Crystal record: Ta4Al2CN (P-3m1)

The starting structure is a calculated one from the Open Quantum Materials Database.

Our DFT code relaxed the cell in r2SCAN, with our DFT code's soft PAW datasets, plane waves to 500 eV, Gaussian smearing of 0.1 eV. A copy was also relaxed with PBEsol (our DFT code).

Computing times, on virtual CPUs of a shared AMD EPYC server
Method | k-points | One run
r2SCAN (our DFT code) | 13×13×3 | 46 s on 1 CPU
PBEsol (our DFT code) | 13×13×3 | 21 s on 1 CPU
TPSS (VASP) | 13×13×3 | not given
HSE06 (our DFT code) | 11×11×3 | 49 s on 4 CPUs
One run is the wall time to compute the 8-atom cell from scratch, at fixed geometry with those k-points, plus any analysis of its bands, orbitals and charges, which differs between methods.

The formation energy's elemental references include diamond-cubic C. The resistivity is only the part that phonons cause in a perfect, ordered crystal, by the Boltzmann equation with harmonic phonons and no thermal expansion. In tests, half of 74 compounds measured 1.1 to 2 times r2SCAN's value, or 1.2 to 2.1 times PBEsol's, in part from their defects. A quarter measured more, carbides often several times as much, and a few about a third less than was computed. Spin-orbit coupling is left out, and can matter with Ta: in tests with Ta, W, Re, Ir and Pt, leaving it out put the resistivity 4 to 36% low. The mean over directions is the inverse of the mean conductivity, and is near a polycrystal's value.

{"space_group": "P-3m1 (No. 164)", "abc_angstrom": [3.015, 3.015, 14.22], "angles": [90, 90, 120], "sites": [["C", "1a", 0, 0, 0], ["N", "1b", 0, 0, 0.5], ["Al", "2d", 0.6667, 0.3333, 0.2486], ["Ta", "2d", 0.3333, 0.6667, 0.0901], ["Ta", "2d", 0.3333, 0.6667, 0.4044]]}

At 0 K, r2SCAN finds no imaginary vibration in a supercell of 400 atoms.

Formation energy (eV/atom): r2SCAN gives −0.676, PBEsol gives −0.659
Volume per atom (Å³): r2SCAN gives 13.99, PBEsol gives 13.84
Resistivity from phonons at 300 K (mean over directions), in μΩ cm: r2SCAN gives 20.1, PBEsol gives 19.5
Bulk modulus (GPa): PBEsol gives 214

It has no band gap in r2SCAN, and the states at the Fermi level are mainly Ta d. It has none in HSE06 either.